Relaxed structures: ZrO2

The amount of N in ZrO2 was varied, by putting it in place of one O atom in cells of 24, 12 and 6 atoms. In each cell the atoms and the lattice relaxed.

N substituting for O in ZrO2 (P42/nmc), 6.25% N, spin-polarized, relaxed in PBE (VASP):
24
Lattice="0 7.2509 0 -7.3381 0 0 3.6691 3.6254 5.2469" pbc="T T T"
Zr 0 3.631 0.019
Zr 0 7.245 0.019
O -3.669 5.438 0.878
O -3.669 1.813 1.044
O 0 1.813 1.041
O 0 5.438 1.057
O -5.483 3.63 1.608
O -1.855 3.63 1.608
O -5.483 7.246 1.608
O -1.855 7.246 1.608
Zr -1.826 5.438 2.627
Zr 1.826 5.438 2.627
Zr -5.463 9.064 2.647
Zr -1.875 9.064 2.647
O -3.669 5.438 3.581
N 0 9.064 3.58
O 0 5.438 3.66
O -3.669 9.064 3.707
O -1.86 3.669 4.243
O 1.86 3.669 4.243
O -1.86 7.207 4.243
O 1.86 7.207 4.243
Zr 0 3.666 5.211
Zr 0 7.211 5.211

N substituting for O in ZrO2 (P42/nmc), 12.5% N, spin-polarized, relaxed in PBE (VASP):
12
Lattice="-3.4754 3.8769 0.0315 -3.4754 -3.8769 -0.0315 3.4754 0.0451 5.2327" pbc="T T T"
Zr -3.489 -0.218 0.068
Zr -3.489 3.694 0.136
O -3.489 -2.101 1.016
O -3.489 1.774 1.01
O -5.216 -0.179 1.61
O -1.762 -0.179 1.61
Zr -1.73 -2.157 2.534
Zr -1.772 1.72 2.565
O -0.014 -1.525 3.553
N -0.014 2.398 3.622
O -1.717 0.473 4.31
O 1.69 0.473 4.31

N substituting for O in ZrO2 (P42/nmc), 25% N, spin-polarized, relaxed in PBE (VASP):
6
Lattice="3.4619 0 0 0 3.9527 -0.0562 0 -0.0795 5.2122" pbc="T T T"
Zr 0.013 0.2 0.075
O 0.013 2.135 0.944
O 1.744 0.188 1.567
Zr 1.744 2.203 2.463
N 0.013 1.45 3.537
O 1.744 3.369 4.213
